Relaxed structures: InGa3N4

In InGa3N4, one In atom in 4 was replaced by Zn or Eu. All runs used one cell of 32 atoms, in which the atoms and the lattice relaxed.

Zn substituting for In in InGa3N4 (P-43m), 1 in 4, relaxed in PBE (VASP):
{"group": "I-43m", "cell": {"a": 9.294}, "sites": [["Ga", "24g", 0, 0.2471, 0.7529], ["In", "6b", 0, 0, 0.5], ["N", "8c", 0.1264, 0.1264, 0.1264], ["N", "24g", 0.1317, 0.367, 0.367], ["Zn", "2a", 0, 0, 0]]}

Eu substituting for In in InGa3N4 (P-43m), 1 in 4, spin-polarized, relaxed in PBE (VASP):
{"group": "I-43m", "cell": {"a": 9.398}, "sites": [["Eu", "2a", 0, 0, 0], ["Ga", "24g", 0.002, 0.2515, 0.2515], ["In", "6b", 0, 0, 0.5], ["N", "8c", 0.1379, 0.1379, 0.1379], ["N", "24g", 0.1307, 0.1307, 0.633]]}
